Relaxed structures: Cs2ClBr

Biaxial strain was applied to Cs2ClBr in the (001) plane. Positive strain is tensile. Indices refer to the conventional cell of the ordered crystal (C2/m). On the cubic axes of the simpler crystal in which Cl and Br aren't told apart, (001) is of the type {311}. The atoms and the rest of the lattice relaxed, so that the only stress is the imposed one.

Cs2ClBr (C2/m), relaxed in PBE (VASP):
{"group": "C2/m", "cell": {"a": 16.959, "b": 5.112, "c": 8.871, "beta": 100.07}, "sites": [["Br", "4i", 0.1278, 0, 0.3744], ["Cl", "4i", 0.1229, 0.5, 0.8762], ["Cs", "2a", 0, 0, 0], ["Cs", "2d", 0, 0.5, 0.5], ["Cs", "4i", 0.2458, 0, 0.7623]]}

Cs2ClBr (C2/m), -0.8% biaxial strain in the (001) plane, relaxed in PBE (VASP):
{"group": "C2/m", "cell": {"a": 16.824, "b": 5.071, "c": 8.939, "beta": 100.41}, "sites": [["Br", "4i", 0.1279, 0, 0.3744], ["Cl", "4i", 0.1228, 0.5, 0.8762], ["Cs", "2a", 0, 0, 0], ["Cs", "2d", 0, 0.5, 0.5], ["Cs", "4i", 0.2457, 0, 0.7623]]}

Cs2ClBr (C2/m), +0.8% biaxial strain in the (001) plane, relaxed in PBE (VASP):
{"group": "C2/m", "cell": {"a": 17.095, "b": 5.153, "c": 8.806, "beta": 99.76}, "sites": [["Br", "4i", 0.1277, 0, 0.3744], ["Cl", "4i", 0.123, 0.5, 0.8761], ["Cs", "2a", 0, 0, 0], ["Cs", "2d", 0, 0.5, 0.5], ["Cs", "4i", 0.2459, 0, 0.7623]]}

Cs2ClBr (C2/m), +1.6% biaxial strain in the (001) plane, relaxed in PBE (VASP):
{"group": "C2/m", "cell": {"a": 17.231, "b": 5.194, "c": 8.743, "beta": 99.48}, "sites": [["Br", "4i", 0.1276, 0, 0.3744], ["Cl", "4i", 0.1231, 0.5, 0.876], ["Cs", "2a", 0, 0, 0], ["Cs", "2d", 0, 0.5, 0.5], ["Cs", "4i", 0.246, 0, 0.7623]]}

Cs2ClBr (C2/m), +1.6% biaxial strain in the (001) plane, other dimensions held, relaxed in PBE (VASP):
{"group": "C2/m", "cell": {"a": 17.231, "b": 5.194, "c": 8.876, "beta": 100.23}, "sites": [["Br", "4i", 0.1274, 0, 0.3744], ["Cl", "4i", 0.1233, 0.5, 0.8762], ["Cs", "2a", 0, 0, 0], ["Cs", "2d", 0, 0.5, 0.5], ["Cs", "4i", 0.2461, 0, 0.762]]}
